Computed properties of H5As2PO10 (P-1)

This crystal was built from H5As3O10 (P-1) by replacing 33.3% of the As by P in an ordered pattern.

How was it computed?
VASP relaxed the cell in r2SCAN+D3(BJ), with PBE PAW potentials (H, O, P, As), a 520 eV cutoff, Gaussian smearing of 0.02 eV. That geometry also served for the hybrid PBE0@PBE (GPAW).

Computing times, on virtual CPUs of a shared Intel Xeon server
Method | k-points | One run
r2SCAN+D3(BJ) (VASP) | 5×4×3 | not given
r2SCAN (VASP) | 5×4×3 | not given
PBE0@PBE (GPAW) | 3×3×2 | 2.1 min on 4 CPUs
One run is the wall time to compute the 18-atom cell from scratch, at fixed geometry with those k-points, plus any analysis of its bands, orbitals and charges, which differs between methods.

The formation energy's elemental references include orthorhombic P.

What does the calculation predict?
Property | r2SCAN+D3(BJ) | PBE0@PBE
Band gap (eV) | 4.52 | 6.71
Formation energy (eV/atom) | −1.345 | n/a
Volume per atom (Å³) | 9.43 | n/a
Harmonic-mean electron mass (m_e) | 0.558 | n/a

In r2SCAN+D3(BJ) the valence edge is mainly O p; the conduction edge is mainly O p and As s. The machine-learned potential MACE-MPA-0+D3(BJ) disagrees on the volume per atom, giving 10.39 Å³. Local-orbital LDA in the program CP2K has no result, as it relaxes the crystal to another structure.

What is known of its stability?
At 0 K, the machine-learned potential MACE-MPA-0+D3(BJ) finds it unstable, with imaginary vibration at the zone centre (down to 592i cm⁻¹). Its r2SCAN+D3(BJ) energy of mixing from H5As3O10 and H5P3O10 in the P-1 structure is +52 meV/atom.

Where are the atoms?
The crystal is triclinic (P-1). Its primitive cell in extended XYZ format, in Å:
18
Lattice="4.5374 -0.0304 -0.0259 -1.1574 5.4986 -0.022 -0.7121 -1.5716 6.8238" pbc="T T T"
H 2.482 4.395 0.684
H 0.186 -0.498 6.092
H -0.579 2.749 -0.011
H 0.87 3.812 2.264
H 1.798 0.084 4.512
O -0.315 1.594 0.158
O 1.821 4.889 1.261
O 0.847 -0.993 5.515
O 2.297 1.966 1.94
O 2.338 3.204 4.037
O 0.33 0.693 2.739
O 2.291 0.795 4.045
O 0.377 3.102 2.731
O 0.371 1.931 4.836
O 2.982 2.303 6.618
P 1.334 1.948 3.388
As 3.619 0.957 1.587
As -0.951 2.94 5.189